Monoclinic TiZrS3Se from first principles

TiZrS3Se was built from HfZrS3Se (Cm; itself made from HfS2 by substitution) by replacing Hf by Ti.

Our DFT code relaxed the cell in r2SCAN+D3(BJ), with our DFT code's soft PAW datasets, plane waves to 500 eV, Gaussian smearing of 0.1 eV. A copy was also relaxed with the hybrid HSE06+D3(BJ) (our DFT code) and rVV10 (our DFT code).

Computing times, on virtual CPUs of a shared AMD EPYC server
Method | k-points | One run
r2SCAN+D3(BJ) (our DFT code) | 10×6×10 | 2.1 min on 1 CPU
rVV10 (our DFT code) | 10×6×10 | 66 s on 1 CPU
r2SCAN+D3(BJ)-ATM (our DFT code) | 10×6×10 | 76 s on 1 CPU
B3PW91 (VASP) | 5×4×5 | not given
HSE06+D3(BJ) (our DFT code) | 10×6×10 | 72 s on 8 CPUs
RPA@r2SCAN (VASP) | n/a | not given
PBEsol+DMFT (w2dynamics) | 10×6×10 | not given
One run is the wall time to compute the 6-atom cell from scratch, at fixed geometry with those k-points, plus any analysis of its bands, orbitals and charges, which differs between methods. The RPA's time for a cell covers about twenty starts of its program, on the primitive cell and several k-meshes, which count as one run. DMFT's k-points and times are for primitive cells, which can have fewer atoms, and one run covers its bands and all the iterations of its loop.

The formation energy's elemental references include the S8 molecule. HSE06+D3(BJ) (our DFT code): In tests on layered crystals, this functional made a layer's own lattice about 1% too small, and put the layers about 3% too close.

The crystal is monoclinic (Cm). Its primitive cell in JSON:
{"lattice_angstrom": [[0.0, 3.5786, 0.0], [-2.8792, 0.0, 5.4831], [3.7648, -1.7893, 5.4278]], "species": ["S", "S", "S", "Se", "Zr", "Ti"], "fractional": [[0.3764, 0.9393, 0.7528], [0.6189, 0.0606, 0.2378], [0.8798, 0.4682, 0.7596], [0.132, 0.5259, 0.264], [0.9958, 0.0065, 0.9916], [0.4971, 0.4995, 0.9941]]}

At 0 K, r2SCAN+D3(BJ) finds no imaginary vibration at the zone centre, though rVV10 finds it unstable, with imaginary vibration at the zone centre (down to 47i cm⁻¹). The RPA's numerical error is about 5 meV per atom in a crystal with a clear gap and 15 in one without, or at times three times that, so it doesn't resolve smaller differences. In RPA@r2SCAN (VASP), at the r2SCAN+D3(BJ) geometry, this crystal's formation energy from the elements is −1.569 eV/atom.

Property | Method and value
Band gap (eV) | r2SCAN+D3(BJ) gives 0.47, HSE06+D3(BJ) gives 0.70, rVV10 gives 0.21
Formation energy (eV/atom) | r2SCAN+D3(BJ) gives −1.645, HSE06+D3(BJ) gives −1.630, rVV10 gives −1.467
Volume per atom (Å³) | r2SCAN+D3(BJ) gives 21.63, HSE06+D3(BJ) gives 20.26, rVV10 gives 22.11
Harmonic-mean electron mass (m_e) | HSE06+D3(BJ) gives 0.535

In r2SCAN+D3(BJ) the gap is indirect; the valence edge is mainly S p and Se p; the conduction edge is mainly Ti d and Zr d. The hybrid B3PW91 in the program VASP disagrees on the band gap, giving 1.30 eV. Dynamical mean-field theory (PBEsol+DMFT in w2dynamics; U = 3.7 eV and J = 0.57 eV on Ti d; a static U of 3 eV on S p and 3 eV on Se p) describes the paramagnet at 600 K. Such results depend on U and J, and a gap is typically 0.6 eV off. The paramagnet is an insulator, whose states are 7% Ti d just below the gap and 65% just above. It has a gap of about 0.4 eV and no large unscreened d moment.